MnCoSSe (P-6m2)

This crystal was modelled from Ni2SSe (P-6m2; itself made from NiSe by substitution) by making a 4 + 4 superlattice of Ni and Co (0001) planes, then replacing Ni by Mn.

How was it computed?
PBE: plane-wave DFT (VASP), gave the structure
MACE-MPA-0: machine-learned potential, relaxed for itself

Computing times, on virtual CPUs of a shared server
Method | k-points | One run
PBE (VASP) | 11×11×2 | 7.4 min on 16 CPUs
MACE-MPA-0 | n/a | under 1 s on 1 CPU
One run is the wall time to compute the 16-atom cell from scratch, at fixed geometry with those k-points, plus any analysis of its bands, orbitals and charges, which differs between methods.

The formation energy's elemental references include antiferromagnetic fcc Mn and the S8 molecule. The spins were started parallel, and another order may lie lower.

Where are the atoms?
The crystal is hexagonal (P-6m2). Its primitive cell in extended XYZ format, in Å:
16
Lattice="3.566 0 0 -1.783 3.0882 0 0 0 22.3538" pbc="T T T"
S 0 0 0.205
S 0 0 5.883
S 0 0 10.882
S 0 0 16.56
Co 1.783 1.029 4.579
Co 1.783 1.029 9.718
Co 1.783 1.029 7.047
Co 1.783 1.029 12.187
Mn 1.783 1.029 15.069
Mn 1.783 1.029 21.156
Mn 1.783 1.029 1.697
Mn 1.783 1.029 17.963
Se 0 2.059 3.266
Se 0 2.059 8.383
Se 0 2.059 13.5
Se 0 2.059 19.56

What does the calculation predict?
Formation energy (eV/atom): MACE-MPA-0 gives −0.290
Volume per atom (Å³): MACE-MPA-0 gives 15.90

What is known of its stability?
At 0 K, MACE-MPA-0 finds it unstable, with imaginary vibration at the zone centre (down to 43i cm⁻¹).